TiZrNTe2 (R3m)

The starting structure is that of Ti2Te2P (R-3m), with P replaced by N and half of the Ti replaced by Zr in one ordered arrangement.

Structure relaxed by PBE+D3(BJ) in the program VASP.

Computing times, on virtual CPUs of a shared server
Method | k-points | One run
PBE+D3(BJ) (VASP) | 12×12×12 | 3.6 min on 2 CPUs
One run is the wall time to compute the 5-atom cell from scratch, at fixed geometry with those k-points, plus any analysis of its bands, orbitals and charges, which differs between methods.

The density of states is a broadened average over interpolated bands, and can be 20% or more from the value at the Fermi level itself. The k-mesh alone can make changes of about 3% in the density of states, so its trend here is hardly resolved.

Method | Formation energy (eV/atom) | Volume per atom (Å³) | Density of states at E_F (states/eV per atom)
PBE+D3(BJ) | −1.103 | 19.31 | 0.40

It has no band gap in PBE+D3(BJ), and the states at the Fermi level are mainly Ti d, Te p and Zr d.

The crystal is trigonal (R3m). Its primitive cell in fractional coordinates:
a, b, c = 3.365, 3.365, 10.032 Å; α, β, γ = 99.66°, 99.66°, 60°
N 0.0041 0.0041 0.0124
Ti 0.3709 0.3709 0.1127
Zr 0.6304 0.6304 0.8911
Te 0.7723 0.7723 0.3169
Te 0.2223 0.2223 0.6669